Relaxed structures: KYIn2Cl6

In KYIn2Cl6, one Y atom in 4 was replaced by Ti, Sr or Zr. All runs used one cell of 40 atoms, in which the atoms and the lattice relaxed.

KYIn2Cl6 (R3), relaxed in PBEsol:
{"group": "R3", "cell": {"a": 7.65, "c": 18.983}, "sites": [["Cl", "9b", 0.0216, 0.7454, 0.5956], ["Cl", "9b", 0.0776, 0.3479, 0.1022], ["In", "3a", 0, 0, 0.2095], ["In", "3a", 0, 0, 0.7158], ["K", "3a", 0, 0, 0.9975], ["Y", "3a", 0, 0, 0.5064]]}

Ti substituting for Y in KYIn2Cl6 (R3), 1 in 4, spin-polarized, relaxed in PBEsol:
{"group": "R3", "cell": {"a": 15.181, "c": 18.74}, "sites": [["Cl", "9b", 0.0047, 0.6353, 0.3992], ["Cl", "9b", 0.0282, 0.2041, 0.738], ["Cl", "9b", 0.0313, 0.1398, 0.4185], ["Cl", "9b", 0.0358, 0.8575, 0.8974], ["Cl", "9b", 0.0437, 0.3685, 0.8998], ["Cl", "9b", 0.1355, 0.6672, 0.8934], ["Cl", "9b", 0.1473, 0.1109, 0.5672], ["Cl", "9b", 0.1694, 0.4686, 0.7328], ["In", "3a", 0, 0, 0.2943], ["In", "3a", 0, 0, 0.7911], ["In", "9b", 0.0086, 0.5025, 0.2783], ["In", "9b", 0.1685, 0.3438, 0.1226], ["K", "3a", 0, 0, 0.002], ["K", "9b", 0.1663, 0.8323, 0.3363], ["Ti", "3a", 0, 0, 0.4983], ["Y", "9b", 0.1666, 0.83, 0.8247]]}

Sr substituting for Y in KYIn2Cl6 (R3), 1 in 4, spin-polarized, relaxed in PBEsol:
{"group": "R3", "cell": {"a": 15.243, "c": 19.124}, "sites": [["Cl", "9b", 0.0164, 0.6443, 0.4123], ["Cl", "9b", 0.0283, 0.201, 0.7435], ["Cl", "9b", 0.0318, 0.3613, 0.8947], ["Cl", "9b", 0.0423, 0.8577, 0.9068], ["Cl", "9b", 0.1384, 0.0106, 0.3829], ["Cl", "9b", 0.1584, 0.674, 0.8946], ["Cl", "9b", 0.1789, 0.4686, 0.7362], ["Cl", "9b", 0.1803, 0.1445, 0.5599], ["In", "3a", 0, 0, 0.2934], ["In", "3a", 0, 0, 0.8024], ["In", "9b", 0.0042, 0.5034, 0.7892], ["In", "9b", 0.0043, 0.5075, 0.2866], ["K", "3a", 0, 0, 0.0045], ["K", "9b", 0.0016, 0.498, 0.0028], ["Sr", "3a", 0, 0, 0.4939], ["Y", "9b", 0.1666, 0.3359, 0.8291]]}

Sr substituting for Y in KYIn2Cl6 (R3), 1 in 4, spin-polarized, relaxed in r2SCAN:
{"group": "R3", "cell": {"a": 15.587, "c": 18.768}, "sites": [["Cl", "9b", 0.0165, 0.7087, 0.749], ["Cl", "9b", 0.0302, 0.2008, 0.7426], ["Cl", "9b", 0.034, 0.3629, 0.8951], ["Cl", "9b", 0.0484, 0.8625, 0.9148], ["Cl", "9b", 0.1308, 0.0019, 0.3812], ["Cl", "9b", 0.1513, 0.6749, 0.8983], ["Cl", "9b", 0.1848, 0.1414, 0.5559], ["Cl", "9b", 0.1849, 0.4646, 0.7342], ["In", "3a", 0, 0, 0.2937], ["In", "3a", 0, 0, 0.8013], ["In", "9b", 0.0008, 0.5079, 0.2816], ["In", "9b", 0.0058, 0.5093, 0.7816], ["K", "3a", 0, 0, 0.0103], ["K", "9b", 0.1615, 0.3339, 0.3368], ["Sr", "3a", 0, 0, 0.4966], ["Y", "9b", 0.1663, 0.3336, 0.8316]]}

Zr substituting for Y in KYIn2Cl6 (R3), 1 in 4, spin-polarized, relaxed in PBEsol:
{"group": "R3", "cell": {"a": 15.239, "c": 18.93}, "sites": [["Cl", "9b", 0.0073, 0.636, 0.4017], ["Cl", "9b", 0.0208, 0.1394, 0.4115], ["Cl", "9b", 0.0281, 0.2057, 0.7379], ["Cl", "9b", 0.0374, 0.8616, 0.8967], ["Cl", "9b", 0.0419, 0.3673, 0.899], ["Cl", "9b", 0.1349, 0.6707, 0.8955], ["Cl", "9b", 0.1531, 0.1219, 0.5662], ["Cl", "9b", 0.1741, 0.4714, 0.7363], ["In", "3a", 0, 0, 0.2886], ["In", "3a", 0, 0, 0.7905], ["In", "9b", 0.0038, 0.5009, 0.2815], ["In", "9b", 0.1668, 0.3368, 0.1237], ["K", "3a", 0, 0, 0.0013], ["K", "9b", 0.1661, 0.832, 0.3357], ["Y", "9b", 0.167, 0.8319, 0.8256], ["Zr", "3a", 0, 0, 0.4957]]}
